Relaxed structures: NbW3Se6Te2

In NbW3Se6Te2, one Te atom in 6 (site 1 of 2) was replaced by As or Bi. All runs used one cell of 36 atoms, in which the atoms and the lattice relaxed.

As substituting for Te (site 1 of 2) in NbW3Se6Te2 (P3m1), 1 in 6, relaxed in r2SCAN+rVV10:
{"group": "P31m", "cell": {"a": 5.878, "c": 26.399}, "sites": [["As", "1a", 0, 0, 0.4357], ["Nb", "3c", 0, 0.6667, 0.8722], ["Se", "1a", 0, 0, 0.3085], ["Se", "1a", 0, 0, 0.8084], ["Se", "1a", 0, 0, 0.9361], ["Se", "2b", "1/3", "2/3", 0.3116], ["Se", "2b", "1/3", "2/3", 0.8084], ["Se", "2b", "1/3", "2/3", 0.9361], ["Se", "3c", 0, 0.6663, 0.6878], ["Se", "3c", 0, 0.6664, 0.1922], ["Se", "3c", 0, 0.6678, 0.5642], ["Te", "2b", "1/3", "2/3", 0.4416], ["Te", "3c", 0, 0.6667, 0.0602], ["W", "1a", 0, 0, 0.1312], ["W", "1a", 0, 0, 0.6261], ["W", "2b", "1/3", "2/3", 0.1312], ["W", "2b", "1/3", "2/3", 0.6259], ["W", "3c", 0, 0.6767, 0.3715]]}

As substituting for Te (site 1 of 2) in NbW3Se6Te2 (P3m1), 1 in 6, relaxed in rVV10:
{"group": "P31m", "cell": {"a": 5.965, "c": 26.559}, "sites": [["As", "1a", 0, 0, 0.437], ["Nb", "3c", 0, 0.6667, 0.8719], ["Se", "1a", 0, 0, 0.3078], ["Se", "1a", 0, 0, 0.8073], ["Se", "1a", 0, 0, 0.9364], ["Se", "2b", "1/3", "2/3", 0.3109], ["Se", "2b", "1/3", "2/3", 0.8073], ["Se", "2b", "1/3", "2/3", 0.9364], ["Se", "3c", 0, 0.6663, 0.6889], ["Se", "3c", 0, 0.6664, 0.1929], ["Se", "3c", 0, 0.668, 0.5637], ["Te", "2b", "1/3", "2/3", 0.4427], ["Te", "3c", 0, 0.6667, 0.0592], ["W", "1a", 0, 0, 0.1311], ["W", "1a", 0, 0, 0.6264], ["W", "2b", "1/3", "2/3", 0.1311], ["W", "2b", "1/3", "2/3", 0.6261], ["W", "3c", 0, 0.6769, 0.3718]]}

Bi substituting for Te (site 1 of 2) in NbW3Se6Te2 (P3m1), 1 in 6, relaxed in r2SCAN+rVV10:
{"group": "P31m", "cell": {"a": 5.878, "c": 26.689}, "sites": [["Bi", "1a", 0, 0, 0.4471], ["Nb", "3c", 0, 0.6667, 0.8731], ["Se", "1a", 0, 0, 0.3065], ["Se", "1a", 0, 0, 0.81], ["Se", "1a", 0, 0, 0.9363], ["Se", "2b", "1/3", "2/3", 0.307], ["Se", "2b", "1/3", "2/3", 0.81], ["Se", "2b", "1/3", "2/3", 0.9363], ["Se", "3c", 0, 0.666, 0.5683], ["Se", "3c", 0, 0.6667, 0.1897], ["Se", "3c", 0, 0.6669, 0.6907], ["Te", "2b", "1/3", "2/3", 0.4371], ["Te", "3c", 0, 0.6666, 0.0592], ["W", "1a", 0, 0, 0.1294], ["W", "1a", 0, 0, 0.6293], ["W", "2b", "1/3", "2/3", 0.1294], ["W", "2b", "1/3", "2/3", 0.6295], ["W", "3c", 0, 0.671, 0.3667]]}

Bi substituting for Te (site 1 of 2) in NbW3Se6Te2 (P3m1), 1 in 6, relaxed in rVV10:
{"group": "P31m", "cell": {"a": 5.965, "c": 26.825}, "sites": [["Bi", "1a", 0, 0, 0.4489], ["Nb", "3c", 0, 0.6667, 0.8727], ["Se", "1a", 0, 0, 0.3058], ["Se", "1a", 0, 0, 0.8088], ["Se", "1a", 0, 0, 0.9367], ["Se", "2b", "1/3", "2/3", 0.3063], ["Se", "2b", "1/3", "2/3", 0.8088], ["Se", "2b", "1/3", "2/3", 0.9367], ["Se", "3c", 0, 0.666, 0.5676], ["Se", "3c", 0, 0.6667, 0.1904], ["Se", "3c", 0, 0.6669, 0.6918], ["Te", "2b", "1/3", "2/3", 0.4385], ["Te", "3c", 0, 0.6666, 0.058], ["W", "1a", 0, 0, 0.1292], ["W", "1a", 0, 0, 0.6295], ["W", "2b", "1/3", "2/3", 0.1292], ["W", "2b", "1/3", "2/3", 0.6297], ["W", "3c", 0, 0.6709, 0.367]]}
